Trigonal PdPtAsI from first principles

The starting structure is that of PtTe (R-3m), with Te replaced by equal parts of As and I and half of the Pt replaced by Pd in one ordered arrangement.

The geometry is from PBE+D3(BJ) (VASP, 450 eV cutoff) under symmetry constraints.

Computing times, on virtual CPUs of a shared server
Method | k-points | One run
PBE+D3(BJ) (VASP) | 12×12×12 | 1.7 min on 1 CPU
One run is the wall time to compute the 4-atom cell from scratch, at fixed geometry with those k-points, plus any analysis of its bands, orbitals and charges, which differs between methods.

The density of states is a broadened average over interpolated bands, and can be 20% or more from the value at the Fermi level itself. The formation energy's elemental references include the I2 molecule. The Fermi velocity is from interpolated bands, which at times puts it 10 to 20% too low. The k-mesh alone can make changes of about 3% in the density of states, so its trend here is hardly resolved.

The crystal is trigonal (R3m). Its primitive cell in POSCAR format:
PdPtAsI
1.0
-1.9816 3.4323 0
1.9816 3.4323 0
-1.9816 -1.1441 -6.159
As Pd I Pt
1 1 1 1
Direct
0.911 0.178 0.2671
0.6192 0.7617 0.1425
0.1083 0.7834 0.6751
0.3615 0.2769 0.9154

Method | Formation energy (eV/atom) | Volume per atom (Å³) | Density of states at E_F (states/eV per atom) | Mean Fermi velocity (10⁵ m/s)
PBE+D3(BJ) | −0.124 | 20.95 | 0.42 | 5.7

It has no band gap in PBE+D3(BJ).